Lu2NbVO8 (I-4)

This crystal was modelled from Ce2NbVO8 (I-4; itself made from CeVO4 by substitution) by replacing Ce by Lu.

Method
Structure relaxed by PBEsol in our DFT code. Also run on that structure: the hybrid HSE03 (our DFT code) and r2SCAN (VASP). Relaxed separately: the machine-learned potential SevenNet-0.

Computing times, on virtual CPUs of a shared Intel Xeon (Granite Rapids) server
Method | k-points | One run
PBEsol (our DFT code) | 6×6×6 | 90 s on 2 CPUs
r2SCAN (VASP) | 6×6×6 | not given
HSE03 (our DFT code) | 4×4×4 | 3.7 min on 2 CPUs
SevenNet-0 | n/a | under 1 s on 1 CPU
One run is the wall time to compute the 12-atom cell from scratch, at fixed geometry with those k-points, plus any analysis of its bands, orbitals and charges, which differs between methods.

Structure
data_Lu2NbVO8
_symmetry_space_group_name_H-M 'I-4'
_symmetry_Int_Tables_number 82
_cell_length_a 5.047
_cell_length_b 5.047
_cell_length_c 10.833
_cell_angle_alpha 90
_cell_angle_beta 90
_cell_angle_gamma 90
loop_
_atom_site_label
_atom_site_fract_x
_atom_site_fract_y
_atom_site_fract_z
O1 0.3304 0.2348 0.1646
O2 0.2266 0.3329 0.4137
V1 0.5 0 0.25
Nb1 0 0 0
Lu1 0 0.5 0.25
Lu2 0 0 0.5

Lu has 8 O at 2.24 to 2.39 Å; Nb has 4 O at 1.87 Å; V has 4 O at 1.73 Å.

Properties
Band gap (eV): PBEsol gives 2.74, HSE03 gives 4.06, r2SCAN gives 3.06
Formation energy (eV/atom): PBEsol gives −3.103
Volume per atom (Å³): PBEsol gives 11.50, SevenNet-0 gives 11.89
Bulk modulus (GPa): SevenNet-0 gives 144

In PBEsol the gap is direct; the valence edge is mainly O p; the conduction edge is mainly V d.

Stability
At 0 K, SevenNet-0 finds no imaginary vibration in a supercell of 48 atoms.